Relaxed structures: Hf2Zr3S7Se3

Sheets with different numbers of layers were taken from layered Hf2Zr3S7Se3, stacked as in the bulk. Each sheet stands free in vacuum, and its atoms and in-plane lattice relaxed.

Hf2Zr3S7Se3 (Cm), relaxed in rVV10 (our DFT code):
{"group": "Cm", "cell": {"a": 22.691, "b": 3.727, "c": 8.794, "beta": 105.62}, "sites": [["Hf", "2a", 0.0009, 0, 0.9992], ["Hf", "2a", 0.0999, 0.5, 0.7952], ["S", "2a", 0.0188, 0, 0.7219], ["S", "2a", 0.1169, 0.5, 0.5197], ["S", "2a", 0.181, 0, 0.8774], ["S", "2a", 0.2184, 0, 0.3235], ["S", "2a", 0.281, 0.5, 0.6821], ["S", "2a", 0.3827, 0, 0.4827], ["S", "2a", 0.4835, 0.5, 0.2777], ["Se", "2a", 0.0889, 0.5, 0.0948], ["Se", "2a", 0.3124, 0.5, 0.1073], ["Se", "2a", 0.4134, 0, 0.9047], ["Zr", "2a", 0.1994, 0, 0.6], ["Zr", "2a", 0.3003, 0.5, 0.4052], ["Zr", "2a", 0.4026, 0, 0.2086]]}

Hf2Zr3S7Se3 (Cm), relaxed in r2SCAN+D3(BJ) (our DFT code):
{"group": "Cm", "cell": {"a": 22.553, "b": 3.691, "c": 8.758, "beta": 104.98}, "sites": [["Hf", "2a", 0.0009, 0, 0.999], ["Hf", "2a", 0.1002, 0.5, 0.7967], ["S", "2a", 0.0198, 0, 0.7245], ["S", "2a", 0.1177, 0.5, 0.523], ["S", "2a", 0.1804, 0, 0.8761], ["S", "2a", 0.219, 0, 0.3258], ["S", "2a", 0.2804, 0.5, 0.6801], ["S", "2a", 0.3819, 0, 0.4795], ["S", "2a", 0.4825, 0.5, 0.2746], ["Se", "2a", 0.0876, 0.5, 0.0918], ["Se", "2a", 0.3132, 0.5, 0.1099], ["Se", "2a", 0.4147, 0, 0.907], ["Zr", "2a", 0.1994, 0, 0.6006], ["Zr", "2a", 0.3002, 0.5, 0.4051], ["Zr", "2a", 0.402, 0, 0.2062]]}

Hf2Zr3S7Se3 (Cm), relaxed in r2SCAN+rVV10 (our DFT code):
{"group": "Cm", "cell": {"a": 22.575, "b": 3.693, "c": 8.769, "beta": 104.91}, "sites": [["Hf", "2a", 0.0009, 0, 0.999], ["Hf", "2a", 0.1002, 0.5, 0.7968], ["S", "2a", 0.0199, 0, 0.7247], ["S", "2a", 0.1177, 0.5, 0.5232], ["S", "2a", 0.1803, 0, 0.8762], ["S", "2a", 0.2189, 0, 0.3258], ["S", "2a", 0.2804, 0.5, 0.6801], ["S", "2a", 0.3819, 0, 0.4793], ["S", "2a", 0.4825, 0.5, 0.2745], ["Se", "2a", 0.0876, 0.5, 0.0918], ["Se", "2a", 0.3132, 0.5, 0.1099], ["Se", "2a", 0.4148, 0, 0.907], ["Zr", "2a", 0.1994, 0, 0.6007], ["Zr", "2a", 0.3001, 0.5, 0.405], ["Zr", "2a", 0.402, 0, 0.206]]}

A sheet of Hf2Zr3S7Se3 (Cm), 1 layer, relaxed in HSE06+D3 (VASP):
15
Lattice="16.0407 -0.0004 0 -0.4232 3.6608 0 0 0 16.2266" pbc="T T F"
Se 4.263 0.493 6.431
Se 0.767 1.944 6.484
S 10.578 1.223 6.742
S 7.236 2.691 6.681
S 13.454 3.41 6.763
Zr 6.364 0.736 8.084
Zr 2.954 2.196 8.05
Hf 15.591 3.657 8.099
Hf 12.637 1.461 8.177
Zr 9.301 2.93 8.168
S 2.114 0.244 9.449
S 5.051 2.439 9.48
S 8.432 0.975 9.574
S 11.403 3.173 9.602
Se 14.796 1.711 9.728

A sheet of Hf2Zr3S7Se3 (Cm), 1 layer, relaxed in rVV10 (our DFT code):
15
Lattice="16.232 -0.002 0 -0.4286 3.7076 0 0 0 16.2266" pbc="T T F"
Se 4.314 0.499 6.41
Se 0.79 1.97 6.456
S 10.695 1.237 6.719
S 7.317 2.724 6.664
S 13.617 3.453 6.739
Zr 6.441 0.745 8.086
Zr 2.995 2.225 8.071
Hf 15.777 3.703 8.096
Hf 12.781 1.478 8.168
Zr 9.407 2.966 8.167
S 2.14 0.247 9.471
S 5.117 2.47 9.502
S 8.535 0.987 9.589
S 11.534 3.212 9.616
Se 14.969 1.731 9.756

A sheet of Hf2Zr3S7Se3 (Cm), 1 layer, relaxed in r2SCAN+D3(BJ) (our DFT code):
15
Lattice="16.099 -0.0014 0 -0.425 3.6762 0 0 0 16.2266" pbc="T T F"
Se 4.278 0.495 6.432
Se 0.773 1.952 6.484
S 10.615 1.227 6.74
S 7.262 2.702 6.678
S 13.503 3.424 6.761
Zr 6.387 0.738 8.083
Zr 2.966 2.206 8.055
Hf 15.647 3.672 8.1
Hf 12.681 1.466 8.176
Zr 9.333 2.942 8.167
S 2.122 0.245 9.451
S 5.071 2.449 9.48
S 8.462 0.978 9.573
S 11.442 3.186 9.603
Se 14.849 1.717 9.728

A sheet of Hf2Zr3S7Se3 (Cm), 1 layer, relaxed in r2SCAN+rVV10 (our DFT code):
15
Lattice="16.0902 -0.0016 0 -0.4248 3.6745 0 0 0 16.2266" pbc="T T F"
Se 4.275 0.494 6.432
Se 0.771 1.951 6.484
S 10.61 1.227 6.739
S 7.258 2.701 6.677
S 13.496 3.422 6.76
Zr 6.384 0.738 8.083
Zr 2.963 2.204 8.054
Hf 15.638 3.67 8.099
Hf 12.675 1.465 8.176
Zr 9.329 2.94 8.168
S 2.119 0.245 9.451
S 5.068 2.448 9.481
S 8.458 0.978 9.574
S 11.438 3.184 9.604
Se 14.841 1.716 9.728

A sheet of Hf2Zr3S7Se3 (Cm), 2 layers, relaxed in HSE06+D3 (VASP):
30
Lattice="16.0303 0.0001 0 -0.4229 3.6575 0 0 0 22.1883" pbc="T T F"
Se 4.25 0.491 6.371
Se 0.795 1.945 6.399
S 10.574 1.222 6.59
S 7.21 2.687 6.575
S 13.471 3.411 6.625
Zr 6.363 0.736 8
Hf 12.636 1.461 8.024
Zr 2.957 2.195 8.003
Zr 9.301 2.929 8.02
Hf 15.588 3.655 7.999
S 2.099 0.243 9.387
S 8.457 0.978 9.444
S 5.064 2.439 9.409
S 11.403 3.172 9.448
Se 14.768 1.707 9.606
Se 10.588 1.224 12.56
Se 7.133 2.678 12.579
S 4.201 0.486 12.789
S 0.876 1.954 12.759
S 13.541 3.419 12.759
Zr 0.029 0.003 14.194
Hf 6.313 0.73 14.171
Zr 12.7 1.468 14.187
Hf 2.94 2.193 14.187
Zr 9.292 2.928 14.182
S 2.134 0.247 15.615
S 8.429 0.975 15.563
S 14.799 1.711 15.625
S 11.4 3.171 15.595
Se 5.068 2.439 15.78

A sheet of Hf2Zr3S7Se3 (Cm), 2 layers, relaxed in rVV10 (our DFT code):
30
Lattice="16.2288 -0.0015 0 -0.4285 3.706 0 0 0 22.1883" pbc="T T F"
Se 4.296 0.497 6.463
Se 0.827 1.973 6.474
S 10.696 1.237 6.648
S 7.285 2.72 6.654
S 13.646 3.455 6.687
Zr 6.44 0.744 8.103
Hf 12.786 1.478 8.094
Zr 2.998 2.224 8.143
Zr 9.41 2.966 8.098
Hf 15.783 3.702 8.093
S 2.118 0.245 9.527
S 8.571 0.991 9.55
S 5.136 2.472 9.543
S 11.54 3.212 9.544
Se 14.94 1.727 9.725
Se 10.716 1.239 12.463
Se 7.243 2.715 12.466
S 4.267 0.493 12.647
S 0.876 1.979 12.619
S 13.693 3.461 12.648
Zr 0.025 0.003 14.084
Hf 6.393 0.739 14.076
Zr 12.858 1.486 14.107
Hf 2.972 2.221 14.057
Zr 9.414 2.966 14.131
S 2.162 0.25 15.51
S 8.526 0.986 15.508
S 14.996 1.734 15.539
S 11.551 3.213 15.539
Se 5.114 2.469 15.708

A sheet of Hf2Zr3S7Se3 (Cm), 2 layers, relaxed in r2SCAN+D3(BJ) (our DFT code):
30
Lattice="16.0871 -0.0009 0 -0.4246 3.6724 0 0 0 22.1883" pbc="T T F"
Se 4.262 0.493 6.474
Se 0.808 1.954 6.49
S 10.608 1.226 6.667
S 7.229 2.696 6.665
S 13.523 3.424 6.702
Zr 6.385 0.738 8.095
Hf 12.679 1.466 8.098
Zr 2.968 2.204 8.111
Zr 9.333 2.94 8.101
Hf 15.643 3.669 8.085
S 2.1 0.243 9.49
S 8.493 0.982 9.531
S 5.085 2.449 9.511
S 11.445 3.184 9.527
Se 14.815 1.713 9.687
Se 10.622 1.228 12.489
Se 7.168 2.689 12.5
S 4.225 0.488 12.683
S 0.877 1.962 12.651
S 13.578 3.431 12.669
Zr 0.028 0.003 14.091
Hf 6.336 0.732 14.086
Zr 12.745 1.473 14.107
Hf 2.949 2.202 14.08
Zr 9.326 2.939 14.116
S 2.143 0.248 15.51
S 8.453 0.977 15.491
S 14.861 1.718 15.529
S 11.446 3.184 15.52
Se 5.076 2.448 15.689

A sheet of Hf2Zr3S7Se3 (Cm), 2 layers, relaxed in r2SCAN+rVV10 (our DFT code):
30
Lattice="16.0866 -0.0011 0 -0.4246 3.6728 0 0 0 22.1883" pbc="T T F"
Se 4.261 0.493 6.465
Se 0.806 1.954 6.485
S 10.611 1.227 6.661
S 7.23 2.697 6.656
S 13.523 3.424 6.698
Zr 6.385 0.738 8.086
Hf 12.68 1.466 8.096
Zr 2.967 2.204 8.102
Zr 9.334 2.94 8.095
Hf 15.643 3.669 8.081
S 2.101 0.243 9.485
S 8.492 0.982 9.526
S 5.085 2.449 9.504
S 11.445 3.184 9.525
Se 14.816 1.713 9.685
Se 10.621 1.228 12.492
Se 7.166 2.689 12.502
S 4.223 0.488 12.688
S 0.877 1.962 12.658
S 13.579 3.431 12.673
Zr 0.028 0.003 14.1
Hf 6.335 0.732 14.089
Zr 12.744 1.473 14.113
Hf 2.95 2.202 14.087
Zr 9.325 2.939 14.121
S 2.144 0.248 15.519
S 8.45 0.977 15.496
S 14.859 1.718 15.538
S 11.444 3.184 15.526
Se 5.076 2.448 15.693
